Relaxed structures: Ti6ZnTe2

Films of Ti6ZnTe2 with (10-10) faces were cut to different thicknesses. Each has the bulk's composition, and bare surfaces. Indices refer to the conventional cell of the ordered crystal (P-62m). The in-plane lattice was held at the bulk's, and all atoms relaxed.

Ti6ZnTe2 (P-62m), relaxed in PBEsol:
{"group": "P-62m", "cell": {"a": 7.034, "c": 3.658}, "sites": [["Te", "2d", "1/3", "2/3", 0.5], ["Ti", "3f", 0, 0.4003, 0], ["Ti", "3g", 0, 0.76, 0.5], ["Zn", "1a", 0, 0, 0]]}

The (10-10) surface of Ti6ZnTe2 (P-62m), 6.1 Å film, relaxed in r2SCAN:
9
Lattice="7.0753 0 0 0 3.7218 0 0 0 17.8777" pbc="T T F"
Te 0.052 1.861 6.766
Ti 5.021 0 6.934
Ti 2.706 1.861 7.437
Ti 0.64 0 8.939
Zn 3.358 0 8.939
Ti 5.208 1.861 8.939
Ti 2.706 1.861 10.441
Ti 5.021 0 10.944
Te 0.052 1.861 11.111

The (10-10) surface of Ti6ZnTe2 (P-62m), 6.1 Å film, relaxed in PBEsol:
9
Lattice="7.0342 0 0 0 3.6576 0 0 0 17.8777" pbc="T T F"
Te 0.049 1.829 6.8
Ti 4.977 0 6.928
Ti 2.7 1.829 7.407
Ti 0.648 0 8.939
Zn 3.34 0 8.939
Ti 5.179 1.829 8.939
Ti 2.7 1.829 10.47
Ti 4.977 0 10.949
Te 0.049 1.829 11.078

The (10-10) surface of Ti6ZnTe2 (P-62m), 12.2 Å film, relaxed in r2SCAN:
18
Lattice="7.0753 0 0 0 3.7218 0 0 0 23.9697" pbc="T T F"
Te 0.072 1.861 6.744
Ti 5.011 0 6.83
Ti 2.764 1.861 7.45
Ti 0.691 0 8.903
Ti 5.217 1.861 8.878
Zn 3.476 0 8.975
Ti 2.656 1.861 10.4
Te 7.038 1.861 10.948
Ti 4.913 0 11.382
Ti 1.375 0 12.588
Te 3.5 1.861 13.021
Ti 6.194 1.861 13.57
Zn 7.014 0 14.995
Ti 4.228 0 15.066
Ti 1.68 1.861 15.092
Ti 6.302 1.861 16.52
Ti 1.474 0 17.14
Te 3.61 1.861 17.226

The (10-10) surface of Ti6ZnTe2 (P-62m), 12.2 Å film, relaxed in PBEsol:
18
Lattice="7.0342 0 0 0 3.6576 0 0 0 23.9697" pbc="T T F"
Ti 4.968 0 6.846
Te 0.071 1.829 6.786
Ti 2.75 1.829 7.448
Ti 0.69 0 8.928
Ti 5.203 1.829 8.884
Zn 3.458 0 8.992
Ti 2.634 1.829 10.426
Te 6.994 1.829 10.95
Ti 4.886 0 11.394
Ti 1.369 0 12.576
Te 3.477 1.829 13.02
Ti 6.151 1.829 13.544
Ti 4.207 0 15.042
Zn 6.975 0 14.978
Ti 1.686 1.829 15.086
Ti 6.267 1.829 16.522
Ti 1.451 0 17.124
Te 3.588 1.829 17.183

The (10-10) surface of Ti6ZnTe2 (P-62m), 18.3 Å film, relaxed in r2SCAN:
27
Lattice="7.0753 0 0 0 3.7218 0 0 0 30.0617" pbc="T T F"
Te 0.099 1.861 6.726
Ti 5.039 0 6.812
Ti 2.792 1.861 7.432
Ti 0.706 0 8.891
Ti 5.24 1.861 8.856
Zn 3.5 0 8.957
Ti 2.665 1.861 10.37
Te 7.048 1.861 10.935
Ti 4.926 0 11.374
Ti 1.375 0 12.591
Te 3.5 1.861 12.992
Ti 6.199 1.861 13.564
Ti 4.209 0 15.031
Zn 7.027 0 15.031
Ti 1.639 1.861 15.031
Ti 6.199 1.861 16.498
Te 3.5 1.861 17.07
Ti 1.375 0 17.471
Ti 4.926 0 18.687
Te 7.048 1.861 19.127
Ti 2.665 1.861 19.692
Zn 3.5 0 21.105
Ti 0.706 0 21.171
Ti 5.24 1.861 21.205
Ti 2.792 1.861 22.63
Ti 5.039 0 23.25
Te 0.099 1.861 23.336

The (10-10) surface of Ti6ZnTe2 (P-62m), 18.3 Å film, relaxed in PBEsol:
27
Lattice="7.0342 0 0 0 3.6576 0 0 0 30.0617" pbc="T T F"
Ti 4.996 0 6.846
Te 0.097 1.829 6.787
Ti 2.776 1.829 7.448
Ti 0.705 0 8.936
Ti 5.226 1.829 8.881
Zn 3.483 0 8.991
Ti 2.641 1.829 10.411
Te 7.005 1.829 10.957
Ti 4.898 0 11.404
Ti 1.371 0 12.598
Te 3.48 1.829 13.005
Ti 6.157 1.829 13.558
Ti 4.178 0 15.031
Zn 6.986 0 15.031
Ti 1.646 1.829 15.031
Ti 6.157 1.829 16.504
Te 3.48 1.829 17.057
Ti 1.371 0 17.464
Ti 4.898 0 18.658
Te 7.005 1.829 19.105
Ti 2.641 1.829 19.65
Ti 0.705 0 21.126
Zn 3.483 0 21.071
Ti 5.226 1.829 21.181
Ti 2.776 1.829 22.614
Ti 4.996 0 23.216
Te 0.097 1.829 23.275
